Relaxed structures: SnSiC2

Biaxial strain was applied to SnSiC2 in the (100) plane. Positive strain is tensile. Indices refer to the conventional cell of the ordered crystal (P-4m2). The atoms and the rest of the lattice relaxed, so that the only stress is the imposed one.

SnSiC2 (P-4m2), -1% biaxial strain in the (100) plane, relaxed in PBEsol (VASP):
{"group": "Pmm2", "cell": {"a": 3.272, "b": 3.319, "c": 4.671}, "sites": [["C", "1b", 0, 0.5, 0.7908], ["C", "1c", 0.5, 0, 0.211], ["Si", "1a", 0, 0, 0.9994], ["Sn", "1d", 0.5, 0.5, 0.4987]]}

SnSiC2 (P-4m2), -1% biaxial strain in the (100) plane, relaxed in LDA (GPAW):
{"group": "Pmm2", "cell": {"a": 3.248, "b": 3.296, "c": 4.634}, "sites": [["C", "1b", 0, 0.5, 0.7895], ["C", "1c", 0.5, 0, 0.2124], ["Si", "1a", 0, 0, 0.9994], ["Sn", "1d", 0.5, 0.5, 0.4987]]}

SnSiC2 (P-4m2), -0.5% biaxial strain in the (100) plane, relaxed in PBEsol (VASP):
{"group": "Pmm2", "cell": {"a": 3.288, "b": 3.312, "c": 4.695}, "sites": [["C", "1b", 0, 0.5, 0.7901], ["C", "1c", 0.5, 0, 0.2107], ["Si", "1a", 0, 0, 0.9997], ["Sn", "1d", 0.5, 0.5, 0.4994]]}

SnSiC2 (P-4m2), -0.5% biaxial strain in the (100) plane, relaxed in LDA (GPAW):
{"group": "Pmm2", "cell": {"a": 3.265, "b": 3.288, "c": 4.657}, "sites": [["C", "1b", 0, 0.5, 0.7888], ["C", "1c", 0.5, 0, 0.2121], ["Si", "1a", 0, 0, 0.9997], ["Sn", "1d", 0.5, 0.5, 0.4994]]}

SnSiC2 (P-4m2), +0.5% biaxial strain in the (100) plane, relaxed in PBEsol (VASP):
{"group": "Pmm2", "cell": {"a": 3.298, "b": 3.321, "c": 4.742}, "sites": [["C", "1b", 0, 0.5, 0.7897], ["C", "1c", 0.5, 0, 0.2111], ["Si", "1a", 0, 0, 0.9998], ["Sn", "1d", 0.5, 0.5, 0.4994]]}

SnSiC2 (P-4m2), +0.5% biaxial strain in the (100) plane, relaxed in LDA (GPAW):
{"group": "Pmm2", "cell": {"a": 3.274, "b": 3.298, "c": 4.704}, "sites": [["C", "1b", 0, 0.5, 0.7885], ["C", "1c", 0.5, 0, 0.2124], ["Si", "1a", 0, 0, 0.9998], ["Sn", "1d", 0.5, 0.5, 0.4994]]}

SnSiC2 (P-4m2), +1% biaxial strain in the (100) plane, relaxed in PBEsol (VASP):
{"group": "Pmm2", "cell": {"a": 3.292, "b": 3.338, "c": 4.765}, "sites": [["C", "1b", 0, 0.5, 0.79], ["C", "1c", 0.5, 0, 0.2116], ["Si", "1a", 0, 0, 0.9996], ["Sn", "1d", 0.5, 0.5, 0.4989]]}

SnSiC2 (P-4m2), +1% biaxial strain in the (100) plane, relaxed in LDA (GPAW):
{"group": "Pmm2", "cell": {"a": 3.268, "b": 3.314, "c": 4.728}, "sites": [["C", "1b", 0, 0.5, 0.7887], ["C", "1c", 0.5, 0, 0.2129], ["Si", "1a", 0, 0, 0.9996], ["Sn", "1d", 0.5, 0.5, 0.4988]]}

SnSiC2 (P-4m2), +1% biaxial strain in the (100) plane, other dimensions held, relaxed in PBEsol (VASP):
{"group": "Pmm2", "cell": {"a": 3.305, "b": 3.338, "c": 4.765}, "sites": [["C", "1b", 0, 0.5, 0.7897], ["C", "1c", 0.5, 0, 0.2114], ["Si", "1a", 0, 0, 0.9997], ["Sn", "1d", 0.5, 0.5, 0.4992]]}

SnSiC2 (P-4m2), +1% biaxial strain in the (100) plane, other dimensions held, relaxed in LDA (GPAW):
{"group": "Pmm2", "cell": {"a": 3.281, "b": 3.314, "c": 4.728}, "sites": [["C", "1b", 0, 0.5, 0.7884], ["C", "1c", 0.5, 0, 0.2127], ["Si", "1a", 0, 0, 0.9997], ["Sn", "1d", 0.5, 0.5, 0.4992]]}
